Computed properties of Pb9Si7 (Cm)

Pb9Si7 was built from Sn9Si7 (Cm; itself made from GeSi7 by substitution) by replacing Sn by Pb.

Structure relaxed by r2SCAN in the program VASP. Relaxed separately: PBEsol (VASP) and the machine-learned potential PET-MAD-S 1.6.

Computing times, on virtual CPUs of a shared Intel Xeon server
Method | k-points | One run
r2SCAN (VASP) | 6×6×3 | not given
r2SCAN (GPAW) | 6×6×3 | 33 min on 8 CPUs
PBEsol (VASP) | 6×6×3 | not given
LAK (VASP) | 6×6×3 | not given
PET-MAD-S 1.6 | n/a | under 1 s on 1 CPU
One run is the wall time to compute the 16-atom cell from scratch, at fixed geometry with those k-points, plus any analysis of its bands, orbitals and charges, which differs between methods.

The density of states is a broadened average over interpolated bands, and can be 20% or more from the value at the Fermi level itself.

data_Pb9Si7
_symmetry_space_group_name_H-M 'Cm'
_symmetry_Int_Tables_number 8
_cell_length_a 8.921
_cell_length_b 8.871
_cell_length_c 12.586
_cell_angle_alpha 90
_cell_angle_beta 90.52
_cell_angle_gamma 90
loop_
_atom_site_label
_atom_site_fract_x
_atom_site_fract_y
_atom_site_fract_z
Si1 0.0061 0.247 0.1296
Si2 0.2699 0 0.3882
Si3 0.4957 0.2306 0.6127
Si4 0.4822 0 0.5091
Si5 0.2449 0 0.8698
Pb1 0.487 0 0.0062
Pb2 0.2582 0.2379 0.2517
Pb3 0.7244 0 0.3872
Pb4 0.0145 0 0.0066
Pb5 0.2475 0.239 0.7351
Pb6 0.7514 0 0.8726
Pb7 0.0104 0 0.5021

Property | r2SCAN | PBEsol | PET-MAD-S 1.6
Formation energy (eV/atom) | 0.384 | 0.438 | 0.395
Volume per atom (Å³) | 31.13 | 30.74 | 31.41
Bulk modulus (GPa) | n/a | n/a | 46
Density of states within 0.4 eV of E_F (states/eV per atom) | 0.17 | 0.23 | n/a

It has no band gap in r2SCAN, and the states at the Fermi level are mainly Pb p and Si p.

At 0 K, PET-MAD-S 1.6 finds no imaginary vibration in a supercell of 64 atoms. In r2SCAN it is unstable against its elements.